Crystal record: Ag4CoPtAl6 (P4/mmm)

Ag4CoPtAl6 was built from Ru4CoPtAl6 (P4/mmm; itself made from RuAl by substitution) by replacing Ru by Ag.

We optimised the atoms and lattice with plane-wave r2SCAN in VASP, keeping the symmetry. For comparison we relaxed it with PBEsol (VASP) and the machine-learned potential PET-OMat-S.

Computing times, on virtual CPUs of a shared Intel Xeon server
Method | k-points | One run
r2SCAN (VASP) | 12×12×2 | 5.6 min on 16 CPUs
PBEsol (VASP) | 12×12×2 | 3.5 min on 6 CPUs
LAK (VASP) | 12×12×2 | 14 min on 8 CPUs
PET-OMat-S | n/a | under 1 s on 1 CPU
One run is the wall time to compute the 12-atom cell from scratch, at fixed geometry with those k-points, plus any analysis of its bands, orbitals and charges, which differs between methods.

A machine-learned potential finds that this structure, once disturbed, distorts and gains at least 7 meV per atom. r2SCAN tends to overstate a metal's moments. The density of states is a broadened average over interpolated bands, and can be 20% or more from the value at the Fermi level itself. The spins were started parallel, and another order may lie lower.

The crystal is tetragonal (P4/mmm). Its primitive cell in extended XYZ format, in Å:
12
Lattice="-2.9521 0 0 0 -2.9521 0 0 0 20.7136" pbc="T T T"
Al 0 0 11.972
Al 0 0 15.695
Al 0 0 19.381
Al 0 0 1.332
Al 0 0 5.019
Al 0 0 8.741
Co -1.476 -1.476 0
Ag -1.476 -1.476 13.86
Ag -1.476 -1.476 17.531
Ag -1.476 -1.476 3.182
Ag -1.476 -1.476 6.854
Pt -1.476 -1.476 10.357

Property | r2SCAN | PBEsol | PET-OMat-S
Formation energy (eV/atom) | −0.258 | −0.294 | −0.266
Spin moment per atom (μB) | 0.06 | 0.04 | n/a
Volume per atom (Å³) | 15.04 | 14.87 | 15.54
Bulk modulus (GPa) | n/a | n/a | 103
Density of states within 0.4 eV of E_F (states/eV per atom) | 0.24 | 0.32 | n/a

It has no band gap in r2SCAN.

At 0 K, PET-OMat-S finds it unstable, with imaginary vibration in a supercell of 48 atoms (down to 63i cm⁻¹).